Relaxed structures: MgZnTe2

One point defect at a time was put into MgZnTe2: Mg vacancy; Zn vacancy; Te vacancy (next to 3 Mg and 1 Zn). The perfect cell has 36 atoms. Its lattice was held, and the atoms relaxed.

A neutral Te vacancy (next to 3 Mg and 1 Zn) in MgZnTe2 (P3m1), 36-atom cell, relaxed in PBEsol (VASP):
{"group": "R3m", "cell": {"a": 13.201, "c": 21.906}, "sites": [["Mg", "9b", 0.1702, 0.0851, 0.3896], ["Mg", "9b", 0.2201, 0.4403, 0.3908], ["Mg", "9b", 0.2203, 0.4406, 0.7215], ["Te", "3a", 0, 0, 0.0978], ["Te", "3a", 0, 0, 0.7679], ["Te", "9b", 0.22, 0.11, 0.26], ["Te", "9b", 0.2201, 0.4402, 0.261], ["Te", "9b", 0.2219, 0.4438, 0.593], ["Te", "18c", 0.015, 0.342, 0.0992], ["Zn", "3a", 0, 0, 0.2174], ["Zn", "3a", 0, 0, 0.5833], ["Zn", "3a", 0, 0, 0.8893], ["Zn", "18c", 0.0014, 0.3363, 0.5527]]}
